Relaxed structures: HfZr3N4

In HfZr3N4, one N atom in 16 (site 3 of 3) was replaced by C or O. All runs used one cell of 32 atoms, in which the atoms and the lattice relaxed.

HfZr3N4 (Pmmm), relaxed in PBE (VASP):
{"group": "Pmmm", "cell": {"a": 3.238, "b": 4.579, "c": 6.488}, "sites": [["Hf", "1b", 0.5, 0, 0], ["N", "1f", 0.5, 0.5, 0], ["N", "1h", 0.5, 0.5, 0.5], ["N", "2q", 0, 0, 0.2416], ["Zr", "1d", 0.5, 0, 0.5], ["Zr", "2r", 0, 0.5, 0.2529]]}

C substituting for N (site 3 of 3) in HfZr3N4 (Pmmm), 1 in 16, relaxed in PBE (VASP):
{"group": "Fmmm", "cell": {"a": 9.171, "b": 12.968, "c": 13.001}, "sites": [["C", "4b", 0, 0, 0.5], ["Hf", "8d", 0.25, 0, 0.25], ["Hf", "8f", 0.25, 0.25, 0.25], ["N", "4a", 0, 0, 0], ["N", "8c", 0, 0.25, 0.25], ["N", "8h", 0, 0.2497, 0], ["N", "8i", 0, 0, 0.2494], ["N", "32p", 0.2496, 0.1252, 0.1292], ["Zr", "8e", 0.25, 0.25, 0], ["Zr", "8g", 0.2488, 0, 0.5], ["Zr", "16m", 0, 0.1244, 0.3767], ["Zr", "16m", 0, 0.125, 0.1237]]}

O substituting for N (site 3 of 3) in HfZr3N4 (Pmmm), 1 in 16, relaxed in PBE (VASP):
{"group": "Fmmm", "cell": {"a": 9.164, "b": 12.956, "c": 12.976}, "sites": [["Hf", "8d", 0.25, 0, 0.25], ["Hf", "8f", 0.25, 0.25, 0.25], ["N", "4a", 0, 0, 0], ["N", "8c", 0, 0.25, 0.25], ["N", "8h", 0, 0.249, 0.5], ["N", "8i", 0, 0, 0.2512], ["N", "32p", 0.2492, 0.1242, 0.3715], ["O", "4b", 0, 0, 0.5], ["Zr", "8e", 0.25, 0.25, 0], ["Zr", "8g", 0.2414, 0, 0], ["Zr", "16m", 0, 0.1252, 0.124], ["Zr", "16m", 0, 0.1299, 0.3717]]}
